Relaxed structures: MgScGa6

In MgScGa6, one Ga atom in 24 (site 1 of 2) was replaced by Ge, Cd or Pb. All runs used one cell of 32 atoms, in which the atoms and the lattice relaxed.

MgScGa6 (P4/mmm), relaxed in r2SCAN:
{"group": "P4/mmm", "cell": {"a": 5.835, "c": 4.058}, "sites": [["Ga", "2f", 0, 0.5, 0], ["Ga", "4k", 0.2522, 0.2522, 0.5], ["Mg", "1c", 0.5, 0.5, 0], ["Sc", "1a", 0, 0, 0]]}

MgScGa6 (P4/mmm), relaxed in PBEsol:
{"group": "P4/mmm", "cell": {"a": 5.822, "c": 4.036}, "sites": [["Ga", "2f", 0, 0.5, 0], ["Ga", "4k", 0.2508, 0.2508, 0.5], ["Mg", "1c", 0.5, 0.5, 0], ["Sc", "1a", 0, 0, 0]]}

Ge substituting for Ga (site 1 of 2) in MgScGa6 (P4/mmm), 1 in 24, relaxed in r2SCAN:
{"group": "Fmmm", "cell": {"a": 11.608, "b": 11.737, "c": 16.281}, "sites": [["Ga", "4b", 0, 0, 0.5], ["Ga", "8e", 0.25, 0.25, 0], ["Ga", "8f", 0.25, 0.25, 0.25], ["Ga", "8i", 0, 0, 0.2507], ["Ga", "32p", 0.1241, 0.1258, 0.3759], ["Ga", "32p", 0.1248, 0.1286, 0.1268], ["Ge", "4a", 0, 0, 0], ["Mg", "8c", 0, 0.25, 0.25], ["Mg", "8h", 0, 0.2479, 0], ["Sc", "8d", 0.25, 0, 0.25], ["Sc", "8g", 0.2446, 0, 0]]}

Ge substituting for Ga (site 1 of 2) in MgScGa6 (P4/mmm), 1 in 24, relaxed in PBEsol:
{"group": "Fmmm", "cell": {"a": 11.588, "b": 11.699, "c": 16.181}, "sites": [["Ga", "4b", 0, 0, 0.5], ["Ga", "8e", 0.25, 0.25, 0], ["Ga", "8f", 0.25, 0.25, 0.25], ["Ga", "8i", 0, 0, 0.2508], ["Ga", "32p", 0.1248, 0.125, 0.3758], ["Ga", "32p", 0.1252, 0.1277, 0.1266], ["Ge", "4a", 0, 0, 0], ["Mg", "8c", 0, 0.25, 0.25], ["Mg", "8h", 0, 0.2486, 0], ["Sc", "8d", 0.25, 0, 0.25], ["Sc", "8g", 0.2448, 0, 0]]}

Cd substituting for Ga (site 1 of 2) in MgScGa6 (P4/mmm), 1 in 24, relaxed in r2SCAN:
{"group": "Fmmm", "cell": {"a": 11.641, "b": 11.817, "c": 16.236}, "sites": [["Cd", "4a", 0, 0, 0], ["Ga", "4b", 0, 0, 0.5], ["Ga", "8e", 0.25, 0.25, 0], ["Ga", "8f", 0.25, 0.25, 0.25], ["Ga", "8i", 0, 0, 0.2491], ["Ga", "32p", 0.1261, 0.1234, 0.374], ["Ga", "32p", 0.127, 0.1266, 0.1251], ["Mg", "8d", 0.25, 0, 0.25], ["Mg", "8g", 0.2462, 0, 0.5], ["Sc", "8c", 0, 0.25, 0.25], ["Sc", "8h", 0, 0.2426, 0.5]]}

Cd substituting for Ga (site 1 of 2) in MgScGa6 (P4/mmm), 1 in 24, relaxed in PBEsol:
{"group": "Fmmm", "cell": {"a": 11.601, "b": 11.779, "c": 16.164}, "sites": [["Cd", "4a", 0, 0, 0], ["Ga", "4b", 0, 0, 0.5], ["Ga", "8e", 0.25, 0.25, 0], ["Ga", "8f", 0.25, 0.25, 0.25], ["Ga", "8i", 0, 0, 0.2487], ["Ga", "32p", 0.1255, 0.124, 0.374], ["Ga", "32p", 0.126, 0.1271, 0.125], ["Mg", "8d", 0.25, 0, 0.25], ["Mg", "8g", 0.2468, 0, 0.5], ["Sc", "8c", 0, 0.25, 0.25], ["Sc", "8h", 0, 0.2424, 0.5]]}

Pb substituting for Ga (site 1 of 2) in MgScGa6 (P4/mmm), 1 in 24, relaxed in r2SCAN:
{"group": "Fmmm", "cell": {"a": 11.747, "b": 11.886, "c": 16.311}, "sites": [["Ga", "4b", 0, 0, 0.5], ["Ga", "8e", 0.25, 0.25, 0], ["Ga", "8f", 0.25, 0.25, 0.25], ["Ga", "8i", 0, 0, 0.2442], ["Ga", "32p", 0.1226, 0.1251, 0.3737], ["Ga", "32p", 0.1327, 0.1343, 0.1277], ["Mg", "8c", 0, 0.25, 0.25], ["Mg", "8h", 0, 0.242, 0.5], ["Pb", "4a", 0, 0, 0], ["Sc", "8d", 0.25, 0, 0.25], ["Sc", "8g", 0.2441, 0, 0.5]]}

Pb substituting for Ga (site 1 of 2) in MgScGa6 (P4/mmm), 1 in 24, relaxed in PBEsol:
{"group": "Fmmm", "cell": {"a": 11.728, "b": 11.836, "c": 16.216}, "sites": [["Ga", "4b", 0, 0, 0.5], ["Ga", "8e", 0.25, 0.25, 0], ["Ga", "8f", 0.25, 0.25, 0.25], ["Ga", "8i", 0, 0, 0.2442], ["Ga", "32p", 0.1227, 0.1242, 0.3736], ["Ga", "32p", 0.133, 0.133, 0.1276], ["Mg", "8c", 0, 0.25, 0.25], ["Mg", "8h", 0, 0.2423, 0.5], ["Pb", "4a", 0, 0, 0], ["Sc", "8d", 0.25, 0, 0.25], ["Sc", "8g", 0.244, 0, 0.5]]}
